Relaxed structures: Hf4CoCu

A uniaxial stress strained Hf4CoCu along [010]. Positive strain is tensile. Indices refer to the conventional cell of the ordered crystal (C2/m). On the tetragonal axes of the simpler crystal in which Co and Cu aren't told apart, [010] is of the type <100>. The atoms and the rest of the lattice relaxed, so that the only stress is the imposed one.

Hf4CoCu (C2/m), -1.5% uniaxial strain along [010], spin-polarized, relaxed in PBE (VASP):
{"group": "C2/m", "cell": {"a": 11.35, "b": 3.133, "c": 6.393, "beta": 106.45}, "sites": [["Co", "2c", 0, 0, 0.5], ["Cu", "2a", 0, 0, 0], ["Hf", "4i", 0.153, 0.5, 0.3316], ["Hf", "4i", 0.1534, 0.5, 0.8209]]}

Hf4CoCu (C2/m), -0.75% uniaxial strain along [010], spin-polarized, relaxed in PBE (VASP):
{"group": "C2/m", "cell": {"a": 11.309, "b": 3.156, "c": 6.388, "beta": 106.51}, "sites": [["Co", "2c", 0, 0, 0.5], ["Cu", "2a", 0, 0, 0], ["Hf", "4i", 0.1531, 0.5, 0.3315], ["Hf", "4i", 0.1533, 0.5, 0.8209]]}

Hf4CoCu (C2/m), +0.75% uniaxial strain along [010], spin-polarized, relaxed in PBE (VASP):
{"group": "C2/m", "cell": {"a": 11.222, "b": 3.204, "c": 6.38, "beta": 106.65}, "sites": [["Co", "2c", 0, 0, 0.5], ["Cu", "2a", 0, 0, 0], ["Hf", "4i", 0.1532, 0.5, 0.3313], ["Hf", "4i", 0.1533, 0.5, 0.8208]]}

Hf4CoCu (C2/m), +1.5% uniaxial strain along [010], spin-polarized, relaxed in PBE (VASP):
{"group": "C2/m", "cell": {"a": 11.175, "b": 3.228, "c": 6.377, "beta": 106.72}, "sites": [["Co", "2c", 0, 0, 0.5], ["Cu", "2a", 0, 0, 0], ["Hf", "4i", 0.1532, 0.5, 0.8207], ["Hf", "4i", 0.1532, 0.5, 0.3313]]}

Hf4CoCu (C2/m), +1.5% uniaxial strain along [010], other dimensions held, spin-polarized, relaxed in PBE (VASP):
{"group": "C2/m", "cell": {"a": 11.266, "b": 3.228, "c": 6.384, "beta": 106.58}, "sites": [["Co", "2c", 0, 0, 0.5], ["Cu", "2a", 0, 0, 0], ["Hf", "4i", 0.1533, 0.5, 0.8208], ["Hf", "4i", 0.1534, 0.5, 0.3313]]}
